Relaxed structures: CdSnO3

In CdSnO3, one Cd atom in 8 was replaced by Zr or Hf. All runs used one cell of 40 atoms, in which the atoms and the lattice relaxed.

Zr substituting for Cd in CdSnO3 (R-3), 1 in 8, relaxed in r2SCAN (VASP):
{"group": "R3", "cell": {"a": 11.064, "c": 15.026}, "sites": [["Cd", "3a", 0, 0, 0.8672], ["Cd", "9b", 0.1675, 0.8314, 0.4668], ["Cd", "9b", 0.1704, 0.3423, 0.2018], ["O", "9b", 0.0046, 0.1667, 0.078], ["O", "9b", 0.0134, 0.6528, 0.7415], ["O", "9b", 0.0193, 0.1596, 0.745], ["O", "9b", 0.0267, 0.3513, 0.5941], ["O", "9b", 0.0294, 0.8528, 0.5897], ["O", "9b", 0.149, 0.6772, 0.5879], ["O", "9b", 0.1493, 0.1343, 0.2502], ["O", "9b", 0.179, 0.4837, 0.0754], ["Sn", "3a", 0, 0, 0.3532], ["Sn", "3a", 0, 0, 0.6561], ["Sn", "9b", 0.1644, 0.8296, 0.9841], ["Sn", "9b", 0.1653, 0.8314, 0.6794], ["Zr", "3a", 0, 0, 0.1418]]}

Zr substituting for Cd in CdSnO3 (R-3), 1 in 8, relaxed in PBEsol (VASP):
{"group": "R3", "cell": {"a": 11.062, "c": 14.954}, "sites": [["Cd", "3a", 0, 0, 0.8678], ["Cd", "9b", 0.1676, 0.8314, 0.4662], ["Cd", "9b", 0.1704, 0.3412, 0.2023], ["O", "9b", 0.0051, 0.1665, 0.0781], ["O", "9b", 0.013, 0.6521, 0.7425], ["O", "9b", 0.0187, 0.159, 0.7456], ["O", "9b", 0.0263, 0.3503, 0.593], ["O", "9b", 0.029, 0.8519, 0.5888], ["O", "9b", 0.1487, 0.1341, 0.25], ["O", "9b", 0.1493, 0.6775, 0.5871], ["O", "9b", 0.1782, 0.4832, 0.0764], ["Sn", "3a", 0, 0, 0.3541], ["Sn", "3a", 0, 0, 0.6556], ["Sn", "9b", 0.1647, 0.8301, 0.9839], ["Sn", "9b", 0.165, 0.8312, 0.6796], ["Zr", "3a", 0, 0, 0.1419]]}

Hf substituting for Cd in CdSnO3 (R-3), 1 in 8, relaxed in r2SCAN (VASP):
{"group": "R3", "cell": {"a": 11.06, "c": 14.987}, "sites": [["Cd", "3a", 0, 0, 0.8679], ["Cd", "9b", 0.1678, 0.8318, 0.4669], ["Cd", "9b", 0.1704, 0.3418, 0.2017], ["Hf", "3a", 0, 0, 0.1428], ["O", "9b", 0.0045, 0.1645, 0.0782], ["O", "9b", 0.0125, 0.6522, 0.7414], ["O", "9b", 0.0198, 0.1599, 0.7456], ["O", "9b", 0.0269, 0.3511, 0.5943], ["O", "9b", 0.0292, 0.8524, 0.5901], ["O", "9b", 0.1487, 0.6773, 0.5876], ["O", "9b", 0.1487, 0.133, 0.2487], ["O", "9b", 0.1788, 0.4835, 0.0751], ["Sn", "3a", 0, 0, 0.3532], ["Sn", "3a", 0, 0, 0.6564], ["Sn", "9b", 0.1644, 0.8296, 0.9837], ["Sn", "9b", 0.1655, 0.8309, 0.68]]}

Hf substituting for Cd in CdSnO3 (R-3), 1 in 8, relaxed in PBEsol (VASP):
{"group": "R3", "cell": {"a": 11.059, "c": 14.922}, "sites": [["Cd", "3a", 0, 0, 0.8684], ["Cd", "9b", 0.1679, 0.8318, 0.4663], ["Cd", "9b", 0.1704, 0.3409, 0.2023], ["Hf", "3a", 0, 0, 0.1429], ["O", "9b", 0.005, 0.1647, 0.0782], ["O", "9b", 0.0122, 0.6517, 0.7423], ["O", "9b", 0.0191, 0.1593, 0.7461], ["O", "9b", 0.0264, 0.35, 0.5932], ["O", "9b", 0.0289, 0.8517, 0.5891], ["O", "9b", 0.1483, 0.1329, 0.2486], ["O", "9b", 0.1491, 0.6776, 0.5868], ["O", "9b", 0.1781, 0.483, 0.0762], ["Sn", "3a", 0, 0, 0.3541], ["Sn", "3a", 0, 0, 0.6558], ["Sn", "9b", 0.1647, 0.8303, 0.9836], ["Sn", "9b", 0.1653, 0.8309, 0.6802]]}
